Computed properties of Hf6CoNi3Si6 (Cm)

The starting structure is that of Hf3Ni2Si3 (Cmcm), with 1/4 of the Ni replaced by Co in one ordered arrangement.

Method
VASP relaxed the cell in PBEsol, with PBE PAW potentials (Si, Co, Ni, Hf_pv), a 450 eV cutoff, Gaussian smearing of 0.1 eV. A copy was also relaxed with the machine-learned potential PET-OMat-S.

Computing times, on virtual CPUs of a shared server
Method | k-points | One run
PBEsol (VASP) | 9×9×3 | 2.5 min on 12 CPUs
SCAN (VASP) | 9×9×3 | 13 min on 12 CPUs
PET-OMat-S | n/a | under 1 s on 1 CPU
One run is the wall time to compute the 16-atom cell from scratch, at fixed geometry with those k-points, plus any analysis of its bands, orbitals and charges, which differs between methods.

The density of states is a broadened average over interpolated bands, and can be 20% or more from the value at the Fermi level itself. The properties listed below are for a state with no moment on Co or Ni. The k-mesh alone can make changes of about 3% in the density of states, so its trend here is hardly resolved.

Properties
Method | Formation energy (eV/atom) | Volume per atom (Å³) | Bulk modulus (GPa) | Density of states within 0.4 eV of E_F (states/eV per atom)
PBEsol | −0.940 | 14.83 | n/a | 0.53
PET-OMat-S | −0.858 | 15.24 | 166 | n/a

It has no band gap in PBEsol, and the states at the Fermi level are mainly Hf d and Ni d.

Stability
At 0 K, PET-OMat-S finds no imaginary vibration in a supercell of 64 atoms.

Structure
data_Hf6CoNi3Si6
_symmetry_space_group_name_H-M 'Cm'
_symmetry_Int_Tables_number 8
_cell_length_a 9.782
_cell_length_b 3.802
_cell_length_c 12.759
_cell_angle_alpha 90
_cell_angle_beta 90.2
_cell_angle_gamma 90
loop_
_atom_site_label
_atom_site_fract_x
_atom_site_fract_y
_atom_site_fract_z
Si1 0.8393 0 0.2488
Si2 0.1624 0 0.7521
Si3 0.8878 0 0.9575
Si4 0.1097 0 0.0407
Si5 0.1119 0 0.4594
Si6 0.8889 0 0.5406
Co1 0.279 0 0.9158
Ni1 0.2814 0 0.5894
Ni2 0.7194 0 0.4109
Ni3 0.7194 0 0.0851
Hf1 0.1346 0 0.2501
Hf2 0.8653 0 0.7508
Hf3 0.5732 0 0.8825
Hf4 0.4266 0 0.1166
Hf5 0.4272 0 0.3817
Hf6 0.5739 0 0.6181